Relaxed structures: TaMo3S4Se4

Biaxial strain was applied to TaMo3S4Se4 in the (0001) plane. Positive strain is tensile. The atoms and the rest of the lattice relaxed, so that the only stress is the imposed one.

TaMo3S4Se4 (P3m1), -2% biaxial strain in the (0001) plane, relaxed in rev-vdW-DF2 (VASP):
{"group": "P3m1", "cell": {"a": 3.205, "c": 25.479}, "sites": [["Mo", "1a", 0, 0, 0.3794], ["Mo", "1b", "1/3", "2/3", 0.1295], ["Mo", "1b", "1/3", "2/3", 0.6203], ["S", "1a", 0, 0, 0.5592], ["S", "1a", 0, 0, 0.6814], ["S", "1b", "1/3", "2/3", 0.3182], ["S", "1b", "1/3", "2/3", 0.4404], ["Se", "1a", 0, 0, 0.0623], ["Se", "1a", 0, 0, 0.1968], ["Se", "1b", "1/3", "2/3", 0.8011], ["Se", "1b", "1/3", "2/3", 0.9406], ["Ta", "1a", 0, 0, 0.8709]]}

TaMo3S4Se4 (P3m1), -1% biaxial strain in the (0001) plane, relaxed in rev-vdW-DF2 (VASP):
{"group": "P3m1", "cell": {"a": 3.237, "c": 25.362}, "sites": [["Mo", "1a", 0, 0, 0.3793], ["Mo", "1b", "1/3", "2/3", 0.1295], ["Mo", "1b", "1/3", "2/3", 0.6203], ["S", "1a", 0, 0, 0.5593], ["S", "1a", 0, 0, 0.6812], ["S", "1b", "1/3", "2/3", 0.3183], ["S", "1b", "1/3", "2/3", 0.4403], ["Se", "1a", 0, 0, 0.0625], ["Se", "1a", 0, 0, 0.1966], ["Se", "1b", "1/3", "2/3", 0.8015], ["Se", "1b", "1/3", "2/3", 0.9403], ["Ta", "1a", 0, 0, 0.8709]]}

TaMo3S4Se4 (P3m1), +1% biaxial strain in the (0001) plane, relaxed in rev-vdW-DF2 (VASP):
{"group": "P3m1", "cell": {"a": 3.303, "c": 25.156}, "sites": [["Mo", "1a", 0, 0, 0.3792], ["Mo", "1b", "1/3", "2/3", 0.1298], ["Mo", "1b", "1/3", "2/3", 0.62], ["S", "1a", 0, 0, 0.5594], ["S", "1a", 0, 0, 0.6807], ["S", "1b", "1/3", "2/3", 0.3185], ["S", "1b", "1/3", "2/3", 0.4399], ["Se", "1a", 0, 0, 0.0631], ["Se", "1a", 0, 0, 0.1964], ["Se", "1b", "1/3", "2/3", 0.802], ["Se", "1b", "1/3", "2/3", 0.9399], ["Ta", "1a", 0, 0, 0.871]]}

TaMo3S4Se4 (P3m1), +2% biaxial strain in the (0001) plane, relaxed in rev-vdW-DF2 (VASP):
{"group": "P3m1", "cell": {"a": 3.336, "c": 25.063}, "sites": [["Mo", "1a", 0, 0, 0.3791], ["Mo", "1b", "1/3", "2/3", 0.1299], ["Mo", "1b", "1/3", "2/3", 0.6199], ["S", "1a", 0, 0, 0.5594], ["S", "1a", 0, 0, 0.6805], ["S", "1b", "1/3", "2/3", 0.3186], ["S", "1b", "1/3", "2/3", 0.4397], ["Se", "1a", 0, 0, 0.0635], ["Se", "1a", 0, 0, 0.1964], ["Se", "1b", "1/3", "2/3", 0.8023], ["Se", "1b", "1/3", "2/3", 0.9397], ["Ta", "1a", 0, 0, 0.871]]}

TaMo3S4Se4 (P3m1), +2% biaxial strain in the (0001) plane, other dimensions held, relaxed in rev-vdW-DF2 (VASP):
{"group": "P3m1", "cell": {"a": 3.336, "c": 25.26}, "sites": [["Mo", "1a", 0, 0, 0.3791], ["Mo", "1b", "1/3", "2/3", 0.1298], ["Mo", "1b", "1/3", "2/3", 0.6201], ["S", "1a", 0, 0, 0.56], ["S", "1a", 0, 0, 0.6802], ["S", "1b", "1/3", "2/3", 0.319], ["S", "1b", "1/3", "2/3", 0.4392], ["Se", "1a", 0, 0, 0.0638], ["Se", "1a", 0, 0, 0.1957], ["Se", "1b", "1/3", "2/3", 0.8028], ["Se", "1b", "1/3", "2/3", 0.9392], ["Ta", "1a", 0, 0, 0.871]]}
